Crystal record: AgC2Se2O6F6 (P-1)

AgC2Se2O6F6 was modelled from AgC2S2O6F6 (P-1) by replacing S by Se.

How was it computed?
The geometry is from r2SCAN+D3(BJ) (500 eV cutoff) under symmetry constraints. Values from the hybrid HSE06+D3(BJ) and rVV10 follow a separate relaxation.

Computing times, on virtual CPUs of a shared AMD EPYC server
Method | k-points | One run
r2SCAN+D3(BJ) | 8×8×3 | 99 s on 2 CPUs
rVV10 | 8×8×3 | 2.6 min on 1 CPU
r2SCAN | 8×8×3 | 1.8 min on 2 CPUs
HSE06+D3(BJ) | 8×8×3 | 97 s on 8 CPUs
One run is the wall time to compute the 17-atom cell from scratch, at fixed geometry with those k-points, plus any analysis of its bands, orbitals and charges, which differs between methods.

The formation energy's elemental references include diamond-cubic C. HSE06+D3(BJ): In tests on layered crystals, this functional made a layer's own lattice about 1% too small, and put the layers about 3% too close. HSE06+D3(BJ) tends to make a metal's bands too wide and its moments too large, so a GGA is often nearer to measurement. The density of states is a broadened average over interpolated bands, and can be 20% or more from the value at the Fermi level itself.

Where are the atoms?
The crystal is triclinic (P-1). Its primitive cell in POSCAR format:
AgC2Se2O6F6
1.0
5.0625 -0.0306 -0.0354
2.4814 4.5438 0.0282
2.1912 -0.6305 10.9706
C O F Se Ag
2 6 6 2 1
Direct
0.4649 0.8011 0.347
0.5351 0.1989 0.653
0.1016 0.2854 0.8747
0.8984 0.7146 0.1253
0.2843 0.0196 0.1183
0.7157 0.9804 0.8817
0.4315 0.5826 0.8602
0.5685 0.4174 0.1398
0.1981 0.8103 0.3899
0.8019 0.1897 0.6101
0.3179 0.4159 0.6049
0.6821 0.5841 0.3951
0.4523 0.054 0.3723
0.5477 0.946 0.6277
0.4376 0.2749 0.837
0.5624 0.7251 0.163
0 0 0

What does the calculation predict?
Property | r2SCAN+D3(BJ) | HSE06+D3(BJ) | rVV10
Formation energy (eV/atom) | −0.988 | −0.893 | −0.929
Volume per atom (Å³) | 14.92 | 15.34 | 15.24
Density of states within 0.4 eV of E_F (states/eV per atom) | 0.15 | 0.13 | 0.17

It has no band gap in r2SCAN+D3(BJ), and the states at the Fermi level are mainly Ag d and O p. It has none in HSE06+D3(BJ) either.

What is known of its stability?
At 0 K, r2SCAN+D3(BJ) finds no imaginary vibration at the zone centre, though rVV10 finds almost no stiffness against one strain.